Relaxed structures from a DFT study of interstitial Ni in ZrO2 (Pca21)

They can include metastable forms and reference structures, such as a clean host or a free molecule. Learned potentials proposed many of the starting structures, and made any amorphous part.

A periodic cell (NiO64Zr32), relaxed in HSE06:
97
Lattice="10.5722 0 0 5.2861 -10.1442 0 5.2861 0 -10.1948" pbc="T T T"
Zr 13.374 -6.287 -10.185
O 19.899 -10.016 -9.013
O 6.72 -0.171 -8.953
O 14.636 -9.983 -8.943
O 17.297 -5.265 -8.928
O 12.025 -5.219 -8.918
O 9.364 -4.891 -8.929
O 14.658 -4.904 -8.923
O 11.959 -0.212 -8.947
O 11.378 -7.821 -8.521
O 16.547 -7.945 -8.415
O 8.649 -7.269 -8.355
O 13.944 -7.29 -8.384
O 6.024 -2.884 -8.41
O 11.288 -2.881 -8.383
O 8.643 -2.208 -8.393
O 13.945 -2.209 -8.402
Zr 18.197 -8.966 -7.671
Zr 7.759 -3.892 -7.654
Zr 13.069 -3.871 -7.651
Zr 5.151 -1.212 -7.656
Zr 10.396 -1.198 -7.665
Zr 13.035 -8.981 -7.63
Zr 15.685 -6.252 -7.65
Zr 10.42 -6.153 -7.613
Ni 10.153 -8.732 -7.512
O 14.453 -9.961 -6.39
O 9.165 -9.945 -6.426
O 6.502 -5.263 -6.382
O 11.807 -5.23 -6.361
O 9.156 -4.859 -6.38
O 14.434 -4.896 -6.376
O 11.78 -0.187 -6.388
O 6.597 -0.323 -6.324
O 7.211 -7.956 -5.85
O 4.575 -2.212 -5.855
O 12.551 -7.96 -5.824
O 15.163 -7.265 -5.834
O 7.235 -2.924 -5.821
O 12.509 -2.861 -5.835
O 9.87 -2.198 -5.836
O 9.889 -7.159 -5.707
Zr 10.811 -8.962 -5.091
Zr 16.015 -8.966 -5.103
Zr 8.11 -6.264 -5.101
Zr 13.404 -6.255 -5.09
Zr 5.47 -3.896 -5.103
Zr 10.745 -3.879 -5.085
Zr 8.116 -1.206 -5.106
Zr 13.4 -1.191 -5.106
O 9.383 -9.983 -3.851
O 12.022 -0.186 -3.851
O 14.662 -9.99 -3.845
O 6.725 -5.259 -3.818
O 12.024 -5.245 -3.824
O 9.364 -4.885 -3.815
O 14.664 -4.907 -3.824
O 6.747 -0.171 -3.809
O 6.001 -7.965 -3.291
O 11.315 -7.93 -3.271
O 8.639 -7.275 -3.283
O 13.949 -7.283 -3.3
O 6.009 -2.875 -3.299
O 11.3 -2.884 -3.29
O 3.364 -2.212 -3.308
O 8.65 -2.219 -3.278
Zr 7.778 -8.966 -2.585
Zr 5.134 -6.271 -2.554
Zr 10.404 -6.261 -2.561
Zr 5.132 -1.194 -2.568
Zr 10.405 -1.209 -2.573
Zr 13.061 -8.955 -2.55
Zr 7.769 -3.901 -2.549
Zr 13.064 -3.898 -2.548
O 9.138 -9.981 -1.298
O 14.433 -9.991 -1.319
O 6.488 -5.265 -1.267
O 11.778 -5.264 -1.28
O 3.851 -4.919 -1.276
O 9.126 -4.918 -1.269
O 1.221 -0.204 -1.308
O 6.495 -0.187 -1.286
O 7.218 -7.957 -0.787
O 4.558 -7.306 -0.763
O 9.85 -7.285 -0.751
O 4.569 -2.211 -0.757
O 9.858 -2.22 -0.758
O 12.503 -7.967 -0.722
O 1.933 -2.888 -0.747
O 7.209 -2.889 -0.744
Zr 5.467 -8.992 -0.086
Zr 10.709 -8.98 -0.034
Zr 13.385 -6.28 0.001
Zr 5.459 -3.887 -0.009
Zr 10.738 -3.903 -0.015
Zr 2.81 -1.2 -0.016
Zr 8.093 -1.198 -0.028

A periodic cell (NiO64Zr32, charge -2), relaxed in HSE06:
97
Lattice="10.5722 0 0 5.2861 -10.1442 0 5.2861 0 -10.1948" pbc="T T T"
Zr 18.68 -6.276 -10.192
Zr 10.741 -3.87 -10.156
Zr 15.998 -3.903 -10.173
Zr 13.291 -6.404 -10.058
O 14.666 -10.01 -8.982
O 19.948 -9.995 -9.003
O 6.725 -0.175 -8.993
O 11.659 -7.575 -8.928
O 17.319 -5.269 -8.911
O 12.077 -5.107 -8.893
O 9.377 -4.913 -8.928
O 14.687 -4.93 -8.89
O 12.011 -0.199 -8.931
O 16.605 -7.953 -8.388
O 8.688 -7.294 -8.371
O 6.018 -2.875 -8.381
O 11.291 -2.84 -8.357
O 8.647 -2.217 -8.4
O 13.962 -2.211 -8.431
O 14.012 -7.304 -8.298
Ni 10.176 -8.534 -7.929
Zr 7.765 -3.882 -7.654
Zr 10.384 -1.164 -7.663
Zr 18.3 -9.001 -7.593
Zr 12.868 -8.939 -7.607
Zr 15.72 -6.278 -7.637
Zr 10.466 -6.216 -7.559
Zr 13.11 -3.848 -7.637
Zr 5.139 -1.131 -7.637
O 14.412 -9.955 -6.406
O 6.532 -5.278 -6.36
O 14.456 -4.902 -6.359
O 9.182 -4.839 -6.371
O 11.736 -0.185 -6.386
O 11.845 -5.256 -6.334
O 6.598 -0.369 -6.319
O 3.757 -0.008 -6.337
O 7.249 -7.973 -5.809
O 12.528 -7.959 -5.779
O 15.178 -7.25 -5.799
O 7.252 -2.943 -5.805
O 12.489 -2.903 -5.831
O 4.571 -2.275 -5.836
O 9.873 -2.194 -5.813
O 9.889 -7.091 -5.625
Zr 10.712 -8.952 -5.237
Zr 15.986 -8.976 -5.125
Zr 8.109 -6.239 -5.077
Zr 13.404 -6.246 -5.081
Zr 5.48 -3.897 -5.091
Zr 10.733 -3.905 -5.085
Zr 13.353 -1.266 -5.059
Zr 8.108 -1.202 -5.107
O 9.357 -9.988 -3.867
O 14.63 -9.985 -3.857
O 11.969 -0.21 -3.87
O 6.724 -5.266 -3.778
O 12.01 -5.252 -3.802
O 9.353 -4.872 -3.783
O 14.657 -4.906 -3.813
O 6.709 -0.172 -3.83
O 5.974 -7.979 -3.323
O 8.626 -7.268 -3.282
O 13.927 -7.276 -3.297
O 6.002 -2.876 -3.283
O 11.3 -2.876 -3.299
O 3.361 -2.221 -3.256
O 8.634 -2.221 -3.259
O 11.272 -7.94 -3.246
Zr 7.791 -8.998 -2.661
Zr 13.011 -8.944 -2.579
Zr 5.133 -6.278 -2.553
Zr 5.142 -1.171 -2.582
Zr 10.381 -1.21 -2.585
Zr 10.364 -6.289 -2.519
Zr 7.766 -3.917 -2.492
Zr 13.04 -3.91 -2.52
O 9.149 -9.981 -1.325
O 14.43 -9.989 -1.337
O 11.744 -5.257 -1.258
O 3.818 -4.928 -1.272
O 1.249 -0.239 -1.347
O 6.5 -0.183 -1.282
O 6.428 -5.252 -1.229
O 9.075 -4.944 -1.223
O 7.248 -7.964 -0.969
O 4.535 -7.316 -0.813
O 4.582 -2.21 -0.752
O 9.86 -2.229 -0.769
O 12.501 -7.95 -0.736
O 9.836 -7.296 -0.685
O 1.932 -2.902 -0.723
O 7.21 -2.858 -0.73
Zr 5.541 -8.956 -0.166
Zr 10.736 -8.976 0
Zr 2.83 -1.193 -0.034
Zr 8.108 -1.177 -0.026

A periodic cell (NiO64Zr32, charge +2, net moment 2 μB), relaxed in HSE06:
97
Lattice="10.5722 0 0 5.2861 -10.1442 0 5.2861 0 -10.1948" pbc="T T T"
Zr 13.389 -6.277 -10.183
Zr 18.679 -6.304 -10.187
O 14.656 -9.963 -8.906
O 20.031 -9.968 -8.903
O 17.315 -5.283 -8.91
O 12.019 -5.211 -8.93
O 9.353 -4.897 -8.941
O 14.661 -4.889 -8.93
O 11.955 -0.225 -8.943
O 6.772 -0.144 -8.936
O 16.493 -7.908 -8.459
O 11.336 -7.823 -8.477
O 13.914 -7.249 -8.391
O 6.021 -2.903 -8.441
O 11.273 -2.884 -8.393
O 8.638 -2.231 -8.427
O 13.933 -2.205 -8.417
O 8.699 -7.375 -8.301
Zr 10.458 -6.078 -7.677
Zr 7.758 -3.896 -7.663
Zr 18.031 -8.971 -7.635
Zr 13.074 -8.937 -7.617
Zr 15.675 -6.219 -7.646
Zr 13.057 -3.865 -7.649
Zr 5.119 -1.313 -7.639
Zr 10.342 -1.232 -7.646
Ni 10.005 -8.719 -7.431
O 11.425 -9.992 -6.512
O 8.881 -9.993 -6.425
O 6.488 -5.204 -6.367
O 11.789 -5.209 -6.365
O 9.138 -4.912 -6.379
O 14.423 -4.881 -6.369
O 11.576 -0.114 -6.365
O 14.25 -10.05 -6.333
O 9.917 -7.332 -5.954
O 17.7 -7.893 -5.858
O 15.123 -7.287 -5.885
O 7.14 -2.761 -5.946
O 12.474 -2.832 -5.876
O 4.546 -2.21 -5.863
O 12.526 -7.903 -5.784
O 9.832 -2.256 -5.837
Zr 8.091 -6.273 -5.123
Zr 13.406 -6.255 -5.085
Zr 5.446 -3.884 -5.094
Zr 10.758 -3.882 -5.068
Zr 13.351 -1.2 -5.086
Zr 15.958 -8.919 -5.026
Zr 8.133 -1.28 -5.001
Zr 10.769 -8.846 -4.848
O 6.779 -0.139 -3.861
O 9.408 -10.023 -3.817
O 14.7 -10.016 -3.769
O 6.762 -5.267 -3.832
O 12.035 -5.253 -3.808
O 9.376 -4.918 -3.827
O 14.697 -4.91 -3.81
O 12.045 -0.166 -3.828
O 8.784 -7.376 -3.445
O 6.063 -7.934 -3.281
O 14.011 -7.319 -3.317
O 6.078 -2.854 -3.345
O 11.338 -2.878 -3.305
O 8.71 -2.255 -3.281
O 3.405 -2.244 -3.323
O 11.394 -7.91 -3.166
Zr 7.81 -8.966 -2.579
Zr 13.135 -8.971 -2.507
Zr 5.148 -6.266 -2.534
Zr 10.423 -6.22 -2.524
Zr 7.782 -3.925 -2.543
Zr 13.097 -3.899 -2.535
Zr 5.149 -1.23 -2.549
Zr 10.467 -1.226 -2.524
O 9.161 -9.98 -1.282
O 11.812 -5.279 -1.26
O 6.511 -5.24 -1.275
O 3.864 -4.933 -1.266
O 9.157 -4.918 -1.279
O 1.257 -0.194 -1.296
O 6.529 -0.196 -1.306
O 14.473 -9.994 -1.244
O 7.232 -7.935 -0.8
O 4.57 -7.306 -0.757
O 9.838 -7.293 -0.783
O 1.932 -2.872 -0.766
O 7.217 -2.859 -0.765
O 4.575 -2.217 -0.779
O 12.53 -7.99 -0.687
O 9.866 -2.227 -0.745
Zr 5.51 -8.984 -0.078
Zr 10.71 -8.991 -0.057
Zr 5.461 -3.868 -0.02
Zr 10.761 -3.908 -0.021
Zr 2.811 -1.185 -0.001
Zr 8.104 -1.206 -0.006

A periodic cell (NiO64Zr32, charge +4), relaxed in DD-RSH-CAM:
97
Lattice="10.5722 0 0 5.2861 -10.1442 0 5.2861 0 -10.1948" pbc="T T T"
Zr 18.723 -6.18 -10.175
Zr 13.312 -6.067 -10.177
Zr 10.749 -3.836 -10.18
Zr 8.025 -1.412 -10.179
Zr 10.727 -8.949 -10.137
Zr 16.603 -8.903 -10.05
Zr 13.507 -1.261 -10.138
Ni 13.905 -8.796 -10.021
O 12.632 -9.805 -9.178
O 15.057 -9.912 -9.09
O 17.761 -10.116 -8.851
O 12.04 -5.166 -8.88
O 17.361 -5.135 -8.893
O 14.7 -5.023 -8.919
O 9.416 -4.876 -8.887
O 15.106 -0.108 -8.936
O 13.889 -7.52 -8.696
O 6.188 -2.652 -8.633
O 8.728 -7.342 -8.524
O 11.365 -2.726 -8.487
O 14.045 -2.376 -8.43
O 8.709 -2.188 -8.44
O 11.304 -7.873 -8.341
O 16.754 -7.785 -8.337
Zr 10.357 -6.282 -7.612
Zr 15.729 -6.239 -7.599
Zr 13.003 -3.858 -7.563
Zr 7.797 -3.847 -7.621
Zr 10.418 -1.188 -7.607
Zr 5.116 -1.39 -7.48
Zr 18.445 -8.767 -7.35
Zr 13.005 -8.752 -7.301
O 6.403 -0.081 -6.455
O 14.322 -10.052 -6.384
O 14.36 -4.954 -6.356
O 11.659 -0.076 -6.369
O 9.047 -10.098 -6.28
O 6.41 -5.225 -6.343
O 11.679 -5.227 -6.327
O 9.037 -4.946 -6.326
O 14.806 -7.473 -6.143
O 9.552 -7.485 -6.02
O 6.998 -2.761 -6.005
O 9.725 -2.293 -5.969
O 12.351 -2.82 -5.906
O 17.561 -7.842 -5.755
O 4.4 -2.34 -5.816
O 12.232 -7.826 -5.727
Zr 15.886 -8.964 -5.093
Zr 10.64 -3.875 -5.069
Zr 8.026 -1.245 -5.11
Zr 10.598 -9.003 -5.04
Zr 8.041 -6.238 -5.01
Zr 13.318 -6.221 -5.041
Zr 5.393 -3.916 -5.034
Zr 13.275 -1.265 -5.018
O 6.661 -0.201 -3.875
O 11.918 -0.179 -3.852
O 14.586 -10.021 -3.827
O 11.95 -5.285 -3.781
O 6.699 -5.21 -3.782
O 9.365 -4.976 -3.799
O 14.602 -4.936 -3.817
O 9.294 -10.015 -3.73
O 13.983 -7.353 -3.418
O 11.305 -2.842 -3.381
O 8.652 -2.298 -3.435
O 11.254 -7.981 -3.29
O 5.98 -7.928 -3.295
O 8.66 -7.338 -3.322
O 6.007 -2.839 -3.317
O 3.356 -2.251 -3.298
Zr 7.674 -9.001 -2.655
Zr 13.058 -9.009 -2.616
Zr 10.424 -6.316 -2.557
Zr 13.01 -3.914 -2.574
Zr 5.095 -6.276 -2.517
Zr 7.771 -3.864 -2.522
Zr 5.13 -1.223 -2.518
Zr 10.378 -1.197 -2.538
O 14.357 -9.999 -1.251
O 9.14 -4.992 -1.277
O 3.837 -4.886 -1.273
O 6.501 -0.181 -1.272
O 1.062 -0.142 -1.281
O 8.839 -9.981 -1.185
O 11.725 -5.293 -1.238
O 6.486 -5.235 -1.24
O 12.622 -7.804 -0.914
O 12.419 -2.915 -0.872
O 9.799 -2.327 -0.876
O 4.647 -7.261 -0.762
O 7.194 -2.855 -0.786
O 4.504 -2.212 -0.783
O 7.335 -7.92 -0.737
O 9.812 -7.62 -0.609
Zr 10.74 -3.913 -0.006

A periodic cell (NiO64Zr32), relaxed in DD-RSH-CAM:
97
Lattice="10.5722 0 0 5.2861 -10.1442 0 5.2861 0 -10.1948" pbc="T T T"
Zr 13.369 -6.29 -10.172
Zr 18.668 -6.287 -10.177
Zr 10.742 -3.883 -10.187
O 19.949 -10.058 -9.03
O 14.662 -10.005 -8.939
O 17.32 -5.252 -8.918
O 12.045 -5.212 -8.903
O 9.39 -4.918 -8.916
O 14.682 -4.924 -8.914
O 6.749 -0.16 -8.949
O 11.986 -0.187 -8.934
O 11.345 -7.827 -8.517
O 16.553 -7.926 -8.429
O 8.661 -7.306 -8.368
O 13.944 -7.31 -8.404
O 6.041 -2.861 -8.435
O 11.304 -2.858 -8.407
O 8.665 -2.235 -8.421
O 13.96 -2.233 -8.423
Zr 18.177 -8.945 -7.652
Zr 5.165 -1.21 -7.651
Zr 10.398 -1.202 -7.653
Zr 13.024 -8.977 -7.613
Zr 15.679 -6.257 -7.628
Zr 10.418 -6.158 -7.585
Zr 7.76 -3.889 -7.641
Zr 13.072 -3.861 -7.635
Ni 10.178 -8.762 -7.515
O 14.437 -9.974 -6.385
O 9.157 -9.926 -6.438
O 6.473 -5.243 -6.374
O 11.778 -5.203 -6.353
O 9.131 -4.878 -6.374
O 14.41 -4.909 -6.365
O 11.763 -0.159 -6.384
O 6.604 -0.344 -6.295
O 7.188 -7.927 -5.871
O 15.145 -7.282 -5.851
O 12.498 -2.831 -5.858
O 4.565 -2.22 -5.877
O 9.857 -2.221 -5.863
O 12.543 -7.939 -5.835
O 7.225 -2.914 -5.845
O 9.875 -7.157 -5.71
Zr 10.815 -8.956 -5.1
Zr 16.008 -8.958 -5.085
Zr 8.106 -6.267 -5.085
Zr 13.4 -6.256 -5.072
Zr 5.47 -3.883 -5.088
Zr 10.746 -3.868 -5.068
Zr 8.112 -1.21 -5.096
Zr 13.408 -1.19 -5.096
O 9.406 -10 -3.853
O 12.049 -0.161 -3.851
O 14.688 -10.01 -3.839
O 6.747 -5.235 -3.807
O 12.049 -5.223 -3.814
O 9.389 -4.9 -3.806
O 14.691 -4.923 -3.815
O 6.77 -0.146 -3.798
O 6.015 -7.941 -3.312
O 11.332 -7.904 -3.291
O 8.645 -7.288 -3.292
O 13.965 -7.303 -3.32
O 11.317 -2.86 -3.312
O 6.027 -2.847 -3.322
O 3.379 -2.23 -3.337
O 8.668 -2.247 -3.302
Zr 7.783 -8.96 -2.573
Zr 5.137 -1.195 -2.562
Zr 10.404 -1.218 -2.563
Zr 13.057 -8.945 -2.535
Zr 5.135 -6.275 -2.538
Zr 10.405 -6.272 -2.548
Zr 7.773 -3.896 -2.533
Zr 13.07 -3.889 -2.535
O 9.118 -10 -1.295
O 14.409 -10.012 -1.318
O 6.458 -5.247 -1.256
O 11.749 -5.242 -1.275
O 3.822 -4.941 -1.266
O 9.101 -4.937 -1.258
O 1.197 -0.188 -1.31
O 6.468 -0.169 -1.278
O 7.199 -7.941 -0.796
O 4.54 -7.331 -0.786
O 9.834 -7.311 -0.771
O 1.917 -2.866 -0.771
O 7.194 -2.87 -0.763
O 4.555 -2.239 -0.785
O 9.839 -2.249 -0.786
O 12.484 -7.944 -0.739
Zr 5.46 -8.995 -0.091
Zr 10.702 -8.978 -0.022
Zr 10.735 -3.9 -0.002
Zr 2.814 -1.209 -0.007
Zr 8.094 -1.202 -0.011

A periodic cell (NiO64Zr32, charge -2), relaxed in DD-RSH-CAM:
97
Lattice="10.5722 0 0 5.2861 -10.1442 0 5.2861 0 -10.1948" pbc="T T T"
Zr 16.022 -8.972 -10.178
Zr 18.676 -6.28 -10.176
Zr 15.992 -3.897 -10.158
Zr 10.74 -3.866 -10.144
Zr 13.285 -6.41 -10.045
O 14.696 -10.039 -8.983
O 19.976 -10.03 -9.002
O 6.746 -0.153 -8.976
O 11.659 -7.566 -8.925
O 17.341 -5.248 -8.905
O 12.101 -5.094 -8.893
O 9.403 -4.933 -8.922
O 14.712 -4.949 -8.881
O 12.038 -0.18 -8.925
O 13.978 -2.236 -8.453
O 16.615 -7.931 -8.412
O 8.689 -7.311 -8.39
O 6.033 -2.855 -8.401
O 11.306 -2.82 -8.382
O 8.662 -2.24 -8.421
O 14.023 -7.326 -8.32
Ni 10.171 -8.553 -7.917
Zr 18.296 -8.99 -7.588
Zr 12.872 -8.934 -7.586
Zr 15.719 -6.284 -7.621
Zr 7.77 -3.879 -7.638
Zr 13.113 -3.844 -7.624
Zr 10.39 -1.172 -7.649
Zr 5.147 -1.143 -7.625
Zr 10.462 -6.233 -7.545
O 14.39 -9.975 -6.4
O 9.158 -4.863 -6.364
O 14.43 -4.918 -6.353
O 11.715 -0.157 -6.387
O 6.508 -5.261 -6.35
O 11.819 -5.236 -6.324
O 6.583 -0.365 -6.291
O 3.75 -0.004 -6.346
O 12.475 -2.874 -5.855
O 4.56 -2.293 -5.866
O 7.234 -7.948 -5.838
O 12.517 -7.931 -5.79
O 15.161 -7.27 -5.822
O 7.241 -2.927 -5.827
O 9.856 -2.216 -5.84
O 9.867 -7.111 -5.64
Zr 10.724 -8.946 -5.219
Zr 15.985 -8.968 -5.112
Zr 8.105 -6.246 -5.064
Zr 13.402 -6.243 -5.064
Zr 5.477 -3.89 -5.08
Zr 10.729 -3.898 -5.074
Zr 13.359 -1.264 -5.052
Zr 8.102 -1.204 -5.095
O 9.381 -10.004 -3.858
O 14.659 -10.006 -3.853
O 12.001 -0.191 -3.868
O 6.75 -5.245 -3.769
O 12.038 -5.227 -3.796
O 9.38 -4.893 -3.775
O 14.686 -4.924 -3.807
O 6.737 -0.155 -3.808
O 5.992 -7.953 -3.351
O 11.29 -7.916 -3.267
O 8.639 -7.289 -3.295
O 13.945 -7.298 -3.317
O 6.018 -2.851 -3.311
O 11.316 -2.85 -3.325
O 3.379 -2.242 -3.285
O 8.654 -2.245 -3.285
Zr 7.793 -8.994 -2.644
Zr 13.017 -8.935 -2.561
Zr 5.145 -1.179 -2.566
Zr 10.382 -1.216 -2.571
Zr 5.139 -6.283 -2.542
Zr 10.366 -6.294 -2.503
Zr 7.772 -3.909 -2.48
Zr 13.043 -3.901 -2.508
O 9.119 -10.005 -1.319
O 14.406 -10.008 -1.329
O 11.714 -5.234 -1.252
O 3.786 -4.95 -1.268
O 1.221 -0.218 -1.335
O 6.474 -0.161 -1.272
O 6.399 -5.228 -1.23
O 9.048 -4.962 -1.218
O 7.219 -7.942 -0.98
O 12.484 -7.926 -0.755
O 4.524 -7.335 -0.828
O 7.195 -2.837 -0.754
O 9.844 -2.253 -0.792
O 4.563 -2.233 -0.773
O 9.818 -7.324 -0.709
O 1.915 -2.878 -0.747
Zr 5.536 -8.947 -0.146
Zr 2.826 -1.203 -0.02
Zr 8.105 -1.184 -0.013

A periodic cell (NiO64Zr32, charge +2, net moment 2 μB), relaxed in DD-RSH-CAM:
97
Lattice="10.5722 0 0 5.2861 -10.1442 0 5.2861 0 -10.1948" pbc="T T T"
Zr 13.387 -6.287 -10.162
Zr 18.672 -6.325 -10.159
Zr 10.746 -3.857 -10.19
Zr 8.103 -1.187 -10.186
Zr 13.404 -1.2 -10.178
O 14.69 -9.986 -8.909
O 20.114 -10.044 -8.939
O 17.334 -5.268 -8.899
O 12.029 -5.206 -8.91
O 9.379 -4.928 -8.925
O 14.676 -4.902 -8.922
O 11.987 -0.195 -8.933
O 6.824 -0.119 -8.944
O 16.478 -7.871 -8.488
O 11.312 -7.826 -8.476
O 6.044 -2.886 -8.465
O 8.663 -2.265 -8.462
O 13.909 -7.264 -8.403
O 11.289 -2.857 -8.415
O 13.958 -2.241 -8.441
O 8.673 -7.416 -8.332
Zr 10.466 -6.094 -7.653
Zr 7.76 -3.897 -7.654
Zr 13.06 -8.938 -7.606
Zr 17.958 -8.929 -7.587
Zr 15.664 -6.209 -7.634
Zr 13.051 -3.858 -7.637
Zr 5.122 -1.34 -7.623
Zr 10.328 -1.235 -7.628
Ni 9.967 -8.761 -7.453
O 8.796 -10.048 -6.484
O 11.357 -9.956 -6.53
O 6.459 -5.18 -6.356
O 11.761 -5.184 -6.35
O 9.112 -4.939 -6.37
O 14.394 -4.894 -6.354
O 11.472 -0.039 -6.359
O 14.16 -10.103 -6.341
O 9.886 -7.365 -5.975
O 7.118 -2.737 -5.98
O 15.096 -7.304 -5.913
O 12.446 -2.791 -5.912
O 9.807 -2.288 -5.86
O 4.528 -2.233 -5.875
O 12.503 -7.87 -5.805
O 17.67 -7.851 -5.843
Zr 8.098 -6.265 -5.093
Zr 13.411 -6.258 -5.063
Zr 5.447 -3.874 -5.076
Zr 13.358 -1.208 -5.07
Zr 15.936 -8.876 -4.967
Zr 10.761 -3.87 -5.046
Zr 8.123 -1.307 -4.981
Zr 10.791 -8.814 -4.833
O 6.809 -0.108 -3.866
O 9.44 -10.029 -3.834
O 14.726 -10.048 -3.766
O 6.792 -5.241 -3.814
O 12.073 -5.228 -3.794
O 9.414 -4.935 -3.812
O 14.731 -4.926 -3.794
O 12.078 -0.133 -3.832
O 8.816 -7.395 -3.46
O 14.065 -7.369 -3.365
O 6.121 -2.815 -3.378
O 6.097 -7.905 -3.272
O 11.377 -2.842 -3.335
O 3.437 -2.264 -3.344
O 8.749 -2.289 -3.295
O 11.435 -7.872 -3.184
Zr 7.831 -8.961 -2.57
Zr 5.16 -1.23 -2.552
Zr 13.148 -8.972 -2.497
Zr 5.151 -6.263 -2.502
Zr 10.437 -6.222 -2.498
Zr 7.794 -3.912 -2.514
Zr 13.113 -3.892 -2.515
Zr 10.479 -1.236 -2.509
O 9.161 -9.995 -1.281
O 6.492 -5.219 -1.257
O 9.141 -4.937 -1.266
O 1.255 -0.183 -1.297
O 6.519 -0.183 -1.306
O 14.467 -10.007 -1.244
O 11.79 -5.254 -1.248
O 3.843 -4.958 -1.247
O 7.227 -7.92 -0.811
O 4.557 -7.329 -0.774
O 9.825 -7.315 -0.803
O 1.919 -2.849 -0.792
O 7.21 -2.841 -0.773
O 9.856 -2.252 -0.774
O 4.564 -2.245 -0.819
O 12.516 -7.973 -0.721
Zr 5.516 -8.991 -0.076
Zr 10.712 -8.992 -0.052
Zr 10.76 -3.903 -0.005
